Ba3SrV4O12 (Pmmm)

The starting structure is that of Ba3SrSn4O12 (Pmmm), with Sn replaced by V.

VASP relaxed the atoms and the lattice in PBE+U, with PBE PAW potentials (O, V_pv, Sr_sv, Ba_sv_GW), a 520 eV cutoff, Gaussian smearing of 0.05 eV, U = 3.25 eV on V d and 6×4×2 k-points along the computed cell's own vectors. r2SCAN was run once at that geometry, with no U, from the same starting spins. The spins are collinear and spin–orbit coupling is left out, so no moment has an orbital part. An atom's moment is the part within a sphere round it, so the atoms' moments needn't add up to the cell's. In a test, such moments on V to Ni lay typically 0.2 to 0.4 μB from measured ordered moments. In a test, a search of spin orders like the one below ended with antiparallel spins for three in four known antiferromagnets, and with parallel ones for seven in eight ferromagnets.

Computing times, on virtual CPUs of a shared server
Method | k-points | Work | Runs | Total CPU time
PBE+U (VASP) | 6×4×2 | 1 cell of 20 atoms, relaxed | 11 | 11 h
r2SCAN (VASP) | 6×4×2 | 1 cell of 20 atoms, fixed geometry | 1 | 58 min
A total includes any relaxation, mostly from another method's geometry, and further runs for band edges, spin states, other properties or references, whose cells and meshes can differ.

A machine-learned potential finds that the relaxed structure, once disturbed, distorts and gains about 19 meV per atom or more. In a metal, r2SCAN tends to overstate moments. The PBE+U formation energy is against the pure elements, each relaxed by the same method but with no U on V. It includes the fitted corrections of Wang et al. (2021) that the Materials Project uses: −0.687 eV for each O and −1.700 eV for each V. In a test on known compounds, such values lay typically 0.05 eV per atom from measured enthalpies, and over 0.18 in one case of ten. It doesn't show whether the crystal is stable against other compounds.

The crystal is orthorhombic, Pmmm (No. 47), with a = 3.943 Å, b = 5.640 Å, c = 11.247 Å. These and the sites are of the conventional cell, and the computed one has 20 atoms.

Element | Site | Position | Spin moment in PBE+U (μB) | Spin moment in r2SCAN (μB)
O | 4u | 0, 0.2505, 0.3741 | 0.00 | 0.01
O | 4u | 0, 0.2553, 0.1230 | −0.04 | −0.04
O | 1d | 1/2, 0, 1/2 | 0.11 | 0.06
O | 2t | 1/2, 1/2, 0.2444 | −0.10 | −0.06
O | 1b | 1/2, 0, 0 | −0.06 | −0.06
V | 1c | 0, 0, 1/2 | −1.06 | −0.96
V | 2r | 0, 1/2, 0.2451 | 1.04 | 0.86
V | 1a | 0, 0, 0 | 1.19 | 1.13
Sr | 1f | 1/2, 1/2, 0 | 0.00 | 0.00
Ba | 2s | 1/2, 0, 0.2510 | 0.00 | 0.00
Ba | 1h | 1/2, 1/2, 1/2 | 0.00 | 0.00

Property | Method and value
Net spin moment of the 20-atom cell | PBE+U gives 2.00 μB, r2SCAN gives 1.76 μB
Formation energy | PBE+U gives −2.857 eV/atom
Volume | PBE+U gives 12.50 Å³ per atom

In PBE+U the state given has antiparallel spins that don't cancel, and no gap or one of under 0.1 eV. Its spins started with sizes of 3 μB on V. The crystal was first relaxed from a start with parallel spins, and two other patterns of signs were then tried at that geometry. The lower lay 23 meV per atom of V below the first state, so it was relaxed in its turn and is the one given. The first had parallel spins, with a net moment of 4.00 μB for this cell. An order that wasn't tried may lie lower. The relaxation kept the symmetry of the atoms and their starting spins. Any distortions of under 0.02 Å were then averaged out.